Relaxed structures: In8PAs7

In In8PAs7, one In atom in 16 (site 5 of 8) was replaced by Fe, Sn or Pb. All runs used one cell of 32 atoms, in which the atoms and the lattice relaxed.

In8PAs7 (Cm), relaxed in r2SCAN:
{"group": "Cm", "cell": {"a": 29.164, "b": 4.294, "c": 7.436, "beta": 104.77}, "sites": [["As", "2a", 0.0942, 0.5, 0.2589], ["As", "2a", 0.0947, 0, 0.7631], ["As", "2a", 0.2187, 0, 0.5527], ["As", "2a", 0.3429, 0, 0.0108], ["As", "2a", 0.3429, 0.5, 0.5082], ["As", "2a", 0.4682, 0, 0.8012], ["As", "2a", 0.4692, 0.5, 0.303], ["In", "2a", 0.0004, 0.5, 0.1658], ["In", "2a", 0.0006, 0, 0.6688], ["In", "2a", 0.1251, 0, 0.4583], ["In", "2a", 0.1276, 0.5, 0.9608], ["In", "2a", 0.2488, 0, 0.9215], ["In", "2a", 0.249, 0.5, 0.4098], ["In", "2a", 0.3741, 0, 0.7074], ["In", "2a", 0.3753, 0.5, 0.2085], ["P", "2a", 0.2191, 0.5, 0.052]]}

In8PAs7 (Cm), relaxed in PBEsol:
{"group": "Cm", "cell": {"a": 29.055, "b": 4.277, "c": 7.412, "beta": 104.78}, "sites": [["As", "2a", 0.0943, 0.5, 0.2588], ["As", "2a", 0.0948, 0, 0.7634], ["As", "2a", 0.2188, 0, 0.5529], ["As", "2a", 0.3428, 0.5, 0.508], ["As", "2a", 0.3428, 0, 0.011], ["As", "2a", 0.4681, 0, 0.801], ["As", "2a", 0.4693, 0.5, 0.3031], ["In", "2a", 0.0004, 0.5, 0.1655], ["In", "2a", 0.0007, 0, 0.6689], ["In", "2a", 0.1251, 0, 0.4586], ["In", "2a", 0.1278, 0.5, 0.961], ["In", "2a", 0.2487, 0, 0.9216], ["In", "2a", 0.2489, 0.5, 0.4091], ["In", "2a", 0.374, 0, 0.7075], ["In", "2a", 0.3754, 0.5, 0.2088], ["P", "2a", 0.2192, 0.5, 0.0518]]}

In8PAs7 (Cm), relaxed in r2SCAN+rVV10:
{"group": "Cm", "cell": {"a": 29.047, "b": 4.274, "c": 7.404, "beta": 104.77}, "sites": [["As", "2a", 0.0942, 0.5, 0.2589], ["As", "2a", 0.0947, 0, 0.7632], ["As", "2a", 0.2187, 0, 0.5528], ["As", "2a", 0.3429, 0, 0.0109], ["As", "2a", 0.3429, 0.5, 0.5082], ["As", "2a", 0.4681, 0, 0.8011], ["As", "2a", 0.4692, 0.5, 0.303], ["In", "2a", 0.0004, 0.5, 0.1657], ["In", "2a", 0.0007, 0, 0.6689], ["In", "2a", 0.1251, 0, 0.4585], ["In", "2a", 0.1277, 0.5, 0.9609], ["In", "2a", 0.2488, 0, 0.9214], ["In", "2a", 0.249, 0.5, 0.4097], ["In", "2a", 0.3741, 0, 0.7075], ["In", "2a", 0.3754, 0.5, 0.2086], ["P", "2a", 0.2191, 0.5, 0.0519]]}

In8PAs7 (Cm), relaxed in r2SCANh:
{"group": "Cm", "cell": {"a": 29.091, "b": 4.28, "c": 7.413, "beta": 104.76}, "sites": [["As", "2a", 0.0942, 0.5, 0.259], ["As", "2a", 0.0947, 0, 0.7631], ["As", "2a", 0.2187, 0, 0.5527], ["As", "2a", 0.3429, 0, 0.0108], ["As", "2a", 0.3429, 0.5, 0.5083], ["As", "2a", 0.4682, 0, 0.8012], ["As", "2a", 0.4692, 0.5, 0.303], ["In", "2a", 0.0004, 0.5, 0.1658], ["In", "2a", 0.0006, 0, 0.6687], ["In", "2a", 0.1251, 0, 0.4584], ["In", "2a", 0.1276, 0.5, 0.9608], ["In", "2a", 0.2488, 0, 0.9214], ["In", "2a", 0.249, 0.5, 0.4098], ["In", "2a", 0.3741, 0, 0.7075], ["In", "2a", 0.3753, 0.5, 0.2086], ["P", "2a", 0.2191, 0.5, 0.052]]}

In8PAs7 (Cm), relaxed in HSE06:
{"group": "Cm", "cell": {"a": 29.148, "b": 4.293, "c": 7.438, "beta": 104.78}, "sites": [["As", "2a", 0.0307, 0, 0.6971], ["As", "2a", 0.0318, 0.5, 0.1988], ["As", "2a", 0.1571, 0, 0.4917], ["As", "2a", 0.1571, 0.5, 0.989], ["As", "2a", 0.2812, 0.5, 0.4474], ["As", "2a", 0.4052, 0.5, 0.2367], ["As", "2a", 0.4057, 0, 0.7409], ["In", "2a", 0.1247, 0, 0.7913], ["In", "2a", 0.1259, 0.5, 0.2924], ["In", "2a", 0.2511, 0, 0.5907], ["In", "2a", 0.2513, 0.5, 0.0786], ["In", "2a", 0.3723, 0, 0.039], ["In", "2a", 0.3749, 0.5, 0.5415], ["In", "2a", 0.4994, 0.5, 0.3314], ["In", "2a", 0.4996, 0, 0.8344], ["P", "2a", 0.2809, 0, 0.9481]]}

Fe substituting for In (site 5 of 8) in In8PAs7 (Cm), 1 in 16, spin-polarized, relaxed in r2SCAN:
32
Lattice="1.8843 -4.2731 -7.1586 -1.885 -4.2734 7.1587 -14.4988 2.1355 0.008" pbc="T T T"
As -1.303 -4.275 -5.459
In 1.255 -4.275 -4.782
As -5.319 -4.286 -3.96
As -8.983 -2.138 -3.631
In -2.763 -4.28 -3.28
In -6.447 -2.14 -2.927
As -13.03 -2.135 -2.156
As -2.22 -6.422 -1.855
As -2.242 -2.127 -1.859
In -10.481 -2.134 -1.472
In -14.158 -4.3 -1.186
In -14.176 0.024 -1.188
P -6.243 -6.408 -0.364
P -6.276 -2.139 -0.363
As -9.972 -4.39 -0.155
As -9.962 0.117 -0.151
In -3.756 -6.408 0.285
In -3.778 -2.139 0.286
In -7.407 -4.287 0.542
In -7.396 0.013 0.55
As -13.944 -4.272 1.431
As -13.944 -0.004 1.427
As -3.177 -4.272 1.714
In -11.385 -4.266 2.098
In -11.386 -0.008 2.095
In -15.116 -2.136 2.417
As -7.226 -4.261 3.19
As -10.976 -2.135 3.638
In -4.679 -4.268 3.866
In -8.389 -2.133 4.237
As -14.739 -2.142 5.046
Fe -12.37 -2.139 5.675

Fe substituting for In (site 5 of 8) in In8PAs7 (Cm), 1 in 16, spin-polarized, relaxed in PBEsol (doubtful):
32
Lattice="1.8692 -4.2365 -7.0991 -1.8701 -4.2361 7.0986 -14.4794 2.1166 -0.0173" pbc="T T T"
As -1.301 -4.241 -5.417
In 1.249 -4.239 -4.743
As -5.318 -4.255 -3.943
As -8.969 -2.122 -3.617
In -2.772 -4.244 -3.263
In -6.441 -2.124 -2.913
As -13.016 -2.116 -2.156
As -2.218 -6.368 -1.844
As -2.245 -2.107 -1.848
In -10.478 -2.116 -1.474
In -14.147 -4.286 -1.214
In 0.31 -2.07 -1.2
P -6.224 -6.353 -0.367
P -6.271 -2.12 -0.368
As -9.955 -4.42 -0.217
As -9.944 0.182 -0.212
In -3.754 -6.354 0.277
In -3.787 -2.12 0.275
In -7.408 -4.254 0.512
In -7.397 0.017 0.523
As -13.914 -4.23 1.396
As -13.914 -0.01 1.39
As -3.166 -4.233 1.696
In -11.363 -4.218 2.055
In -11.365 -0.02 2.051
In -15.107 -2.118 2.396
As -7.222 -4.219 3.145
As -10.985 -2.117 3.674
In -4.686 -4.23 3.82
In -8.388 -2.112 4.196
As -14.615 -2.125 5.008
Fe -12.343 -2.121 5.613

Fe substituting for In (site 5 of 8) in In8PAs7 (Cm), 1 in 16, spin-polarized, relaxed in r2SCANh:
32
Lattice="1.8794 -4.2621 -7.1401 -1.8798 -4.261 7.1393 -14.4705 2.1301 0.0054" pbc="T T T"
As -1.303 -4.264 -5.446
In 1.248 -4.264 -4.771
As -5.307 -4.273 -3.95
As -8.966 -2.133 -3.624
In -2.759 -4.268 -3.271
In -6.435 -2.134 -2.922
As -13.006 -2.129 -2.154
As -2.216 -6.404 -1.851
As -2.237 -2.121 -1.854
In -10.464 -2.128 -1.477
In -14.133 -4.286 -1.185
In -14.15 0.022 -1.187
P -6.229 -6.39 -0.365
P -6.261 -2.133 -0.364
As -9.948 -4.365 -0.149
As -9.938 0.104 -0.145
In -3.748 -6.39 0.283
In -3.769 -2.134 0.284
In -7.388 -4.274 0.542
In -7.377 0.013 0.549
As -13.919 -4.261 1.424
As -13.919 -0.002 1.42
As -3.17 -4.26 1.708
In -11.369 -4.257 2.091
In -11.369 -0.005 2.088
In -15.087 -2.13 2.405
As -7.207 -4.25 3.181
As -10.945 -2.13 3.616
In -4.666 -4.256 3.856
In -8.366 -2.127 4.225
As -14.725 -2.135 5.025
Fe -12.343 -2.132 5.659

Fe substituting for In (site 5 of 8) in In8PAs7 (Cm), 1 in 16, spin-polarized, relaxed in HSE06:
32
Lattice="1.885 -4.2756 -7.1623 -1.8854 -4.2758 7.1623 -14.4988 2.1372 0.0091" pbc="T T T"
As -1.307 -4.278 -5.463
In 1.251 -4.277 -4.786
As -5.318 -4.287 -3.96
As -8.982 -2.139 -3.633
In -2.762 -4.281 -3.279
In -6.444 -2.141 -2.926
As -13.033 -2.136 -2.159
As -2.222 -6.424 -1.856
As -2.242 -2.128 -1.859
In -10.483 -2.135 -1.479
In -14.159 -4.299 -1.183
In -14.175 0.021 -1.186
P -6.243 -6.412 -0.364
P -6.274 -2.14 -0.363
As -9.967 -4.375 -0.144
As -9.958 0.1 -0.14
In -3.756 -6.411 0.285
In -3.778 -2.141 0.285
In -7.398 -4.289 0.546
In -7.388 0.013 0.553
As -13.948 -4.276 1.432
As -13.948 -0.002 1.429
As -3.179 -4.274 1.713
In -11.391 -4.273 2.102
In -11.391 -0.003 2.099
In -15.116 -2.137 2.414
As -7.222 -4.265 3.194
As -10.965 -2.137 3.624
In -4.674 -4.271 3.87
In -8.381 -2.135 4.243
As -14.763 -2.142 5.042
Fe -12.367 -2.14 5.68

Sn substituting for In (site 5 of 8) in In8PAs7 (Cm), 1 in 16, relaxed in r2SCAN:
32
Lattice="1.8971 -4.3333 -7.2355 -1.9004 -4.317 7.2249 -14.5376 2.1569 0.0288" pbc="T T T"
As -1.336 -4.335 -5.53
In 1.222 -4.334 -4.851
As -5.324 -4.332 -3.987
As -8.99 -2.177 -3.664
In -2.759 -4.333 -3.309
In -6.429 -2.17 -2.94
As -13.086 -2.176 -2.186
As -2.256 -6.497 -1.883
As -2.251 -2.169 -1.881
In -10.534 -2.165 -1.53
In 0.302 -6.484 -1.202
In 0.303 -2.183 -1.196
P -6.286 -6.483 -0.368
P -6.275 -2.162 -0.37
As -9.949 -0.037 -0.058
As -9.948 -4.279 -0.041
In -3.777 -6.485 0.283
In -3.772 -2.164 0.283
In -7.344 -4.317 0.594
In -7.344 -0.001 0.591
As -14.013 -4.339 1.455
As -14.01 0.001 1.46
As -3.218 -4.325 1.708
In -11.462 -4.347 2.14
In -11.457 0.016 2.139
In -0.648 -4.326 2.371
As -7.221 -4.322 3.248
As -10.904 -2.171 3.551
In -4.657 -4.322 3.921
In -8.332 -2.16 4.296
As -14.975 -2.169 5.056
Sn -12.392 -2.141 5.767

Sn substituting for In (site 5 of 8) in In8PAs7 (Cm), 1 in 16, relaxed in PBEsol:
32
Lattice="1.8952 -4.3132 -7.2151 -1.8982 -4.2943 7.2031 -14.4723 2.1469 0.0421" pbc="T T T"
As -1.333 -4.315 -5.512
In 1.213 -4.314 -4.839
As -5.293 -4.308 -3.975
As -8.939 -2.167 -3.633
In -2.74 -4.312 -3.294
In -6.386 -2.156 -2.922
As -13.032 -2.163 -2.171
As -2.244 -6.467 -1.873
As -2.245 -2.159 -1.867
In -10.49 -2.154 -1.518
In 0.304 -6.45 -1.195
In 0.302 -2.174 -1.188
P -6.253 -6.448 -0.368
P -6.25 -2.15 -0.364
As -9.908 -4.268 -0.032
As -9.904 -0.031 -0.043
In -3.759 -6.45 0.283
In -3.76 -2.156 0.288
In -7.31 -4.298 0.59
In -7.306 0.005 0.591
As -13.955 -4.319 1.464
As -13.951 0.004 1.47
As -3.204 -4.304 1.71
In -11.415 -4.335 2.146
In -11.408 0.027 2.145
In -0.643 -4.304 2.366
As -7.191 -4.297 3.235
As -10.85 -2.159 3.538
In -4.639 -4.301 3.912
In -8.291 -2.146 4.288
As -14.914 -2.158 5.055
Sn -12.338 -2.131 5.742

Sn substituting for In (site 5 of 8) in In8PAs7 (Cm), 1 in 16, relaxed in HSE06:
32
Lattice="1.8998 -4.3168 -7.2253 -1.9 -4.3137 7.2234 -14.5686 2.1572 0.021" pbc="T T T"
As -1.332 -4.317 -5.519
In 1.23 -4.316 -4.84
As -5.328 -4.314 -3.98
As -9.018 -2.16 -3.659
In -2.767 -4.315 -3.304
In -6.455 -2.159 -2.941
As -13.108 -2.161 -2.182
As -2.262 -6.476 -1.873
As -2.251 -2.158 -1.873
In -10.552 -2.158 -1.516
In 0.297 -6.466 -1.196
In 0.305 -2.167 -1.195
P -6.303 -6.472 -0.368
P -6.282 -2.157 -0.371
As -9.968 -4.269 -0.04
As -9.97 -0.042 -0.045
In -3.798 -6.471 0.283
In -3.783 -2.159 0.282
In -7.369 -4.304 0.59
In -7.371 -0.01 0.589
As -14.033 -4.321 1.453
As -14.034 0.005 1.455
As -3.222 -4.316 1.709
In -11.474 -4.328 2.135
In -11.474 0.012 2.134
In -0.653 -4.316 2.376
As -7.225 -4.317 3.245
As -10.914 -2.159 3.536
In -4.664 -4.317 3.919
In -8.349 -2.157 4.281
As -15.008 -2.156 5.046
Sn -12.405 -2.152 5.752

Pb substituting for In (site 5 of 8) in In8PAs7 (Cm), 1 in 16, relaxed in r2SCAN:
32
Lattice="1.8853 -4.3193 -7.2168 -1.8864 -4.3174 7.2153 -14.6342 2.1573 -0.0248" pbc="T T T"
As -1.338 -4.318 -5.529
In 1.235 -4.318 -4.849
As -5.355 -4.322 -3.986
As -9.058 -2.162 -3.74
In -2.796 -4.323 -3.324
In -6.505 -2.158 -2.975
As -13.176 -2.169 -2.236
As -2.289 -6.471 -1.877
As -2.261 -2.171 -1.893
In -10.608 -2.163 -1.614
In 0.274 -6.473 -1.208
In 0.293 -2.169 -1.211
P -6.349 -6.479 -0.374
P -6.281 -2.157 -0.4
As -9.963 -4.132 -0.014
As -9.976 -0.178 -0.028
In -3.843 -6.481 0.267
In -3.791 -2.156 0.257
In -7.385 -4.284 0.588
In -7.398 -0.033 0.578
As -14.076 -4.321 1.394
As -14.078 -0.002 1.395
As -3.24 -4.32 1.676
In -11.514 -4.283 2.11
In -11.515 -0.038 2.108
In -0.669 -4.321 2.335
As -7.222 -4.317 3.241
As -10.948 -2.161 3.556
In -4.656 -4.317 3.907
In -8.388 -2.163 4.256
As -15.156 -2.159 4.944
Pb -12.496 -2.149 5.843

Pb substituting for In (site 5 of 8) in In8PAs7 (Cm), 1 in 16, relaxed in PBEsol:
32
Lattice="1.8801 -4.3121 -7.201 -1.8806 -4.3101 7.1997 -14.508 2.1548 -0.0029" pbc="T T T"
As -1.335 -4.311 -5.522
In 1.219 -4.31 -4.85
As -5.312 -4.321 -3.969
As -8.953 -2.16 -3.747
In -2.758 -4.319 -3.307
In -6.418 -2.157 -2.95
As -13.089 -2.163 -2.225
As -2.269 -6.463 -1.866
As -2.241 -2.161 -1.894
In -10.531 -2.16 -1.659
In 0.284 -6.47 -1.201
In 0.302 -2.154 -1.209
P -6.304 -6.467 -0.359
P -6.228 -2.155 -0.393
As -9.886 -4.085 -0.01
As -9.894 -0.223 -0.02
In -3.808 -6.465 0.277
In -3.749 -2.156 0.26
In -7.307 -4.275 0.593
In -7.315 -0.036 0.588
As -13.964 -4.315 1.413
As -13.969 0.002 1.409
As -3.218 -4.311 1.684
In -11.419 -4.265 2.128
In -11.423 -0.048 2.124
In -0.656 -4.313 2.333
As -7.188 -4.303 3.237
As -10.884 -2.156 3.6
In -4.634 -4.304 3.904
In -8.32 -2.155 4.273
As -14.984 -2.15 4.966
Pb -12.372 -2.149 5.914

Pb substituting for In (site 5 of 8) in In8PAs7 (Cm), 1 in 16, relaxed in r2SCAN+rVV10:
32
Lattice="1.8737 -4.2996 -7.1812 -1.8744 -4.298 7.1801 -14.5701 2.1483 -0.032" pbc="T T T"
As -1.334 -4.298 -5.508
In 1.225 -4.298 -4.831
As -5.334 -4.305 -3.969
As -9.013 -2.152 -3.743
In -2.784 -4.305 -3.311
In -6.477 -2.148 -2.966
As -13.123 -2.158 -2.237
As -2.278 -6.441 -1.867
As -2.247 -2.16 -1.889
In -10.566 -2.154 -1.636
In 0.275 -6.447 -1.205
In 0.296 -2.153 -1.21
P -6.326 -6.45 -0.372
P -6.25 -2.147 -0.404
As -9.919 -4.092 -0.015
As -9.93 -0.203 -0.026
In -3.831 -6.45 0.264
In -3.772 -2.146 0.25
In -7.352 -4.261 0.581
In -7.365 -0.037 0.572
As -14.01 -4.301 1.379
As -14.014 0 1.377
As -3.223 -4.3 1.665
In -11.465 -4.252 2.1
In -11.467 -0.05 2.098
In -0.663 -4.301 2.317
As -7.19 -4.294 3.222
As -10.913 -2.15 3.563
In -4.635 -4.295 3.886
In -8.356 -2.152 4.233
As -15.072 -2.145 4.908
Pb -12.441 -2.142 5.852

Pb substituting for In (site 5 of 8) in In8PAs7 (Cm), 1 in 16, relaxed in HSE06:
32
Lattice="1.8966 -4.3159 -7.2218 -1.8955 -4.3171 7.2228 -14.6304 2.1601 -0.0037" pbc="T T T"
As -1.335 -4.312 -5.522
In 1.237 -4.313 -4.841
As -5.343 -4.309 -3.98
As -9.062 -2.154 -3.691
In -2.785 -4.313 -3.312
In -6.498 -2.154 -2.959
As -13.17 -2.159 -2.205
As -2.286 -6.468 -1.87
As -2.26 -2.163 -1.876
In -10.605 -2.162 -1.553
In 0.277 -6.464 -1.199
In 0.297 -2.163 -1.201
P -6.345 -6.477 -0.374
P -6.289 -2.157 -0.385
As -9.977 -4.189 -0.014
As -9.985 -0.136 -0.009
In -3.84 -6.476 0.275
In -3.797 -2.156 0.273
In -7.391 -4.29 0.592
In -7.399 -0.028 0.589
As -14.084 -4.315 1.426
As -14.088 0.004 1.426
As -3.239 -4.319 1.692
In -11.518 -4.309 2.115
In -11.524 -0.002 2.12
In -0.669 -4.318 2.362
As -7.225 -4.321 3.246
As -10.914 -2.156 3.491
In -4.662 -4.318 3.918
In -8.372 -2.159 4.26
As -15.14 -2.149 4.993
Pb -12.453 -2.164 5.775
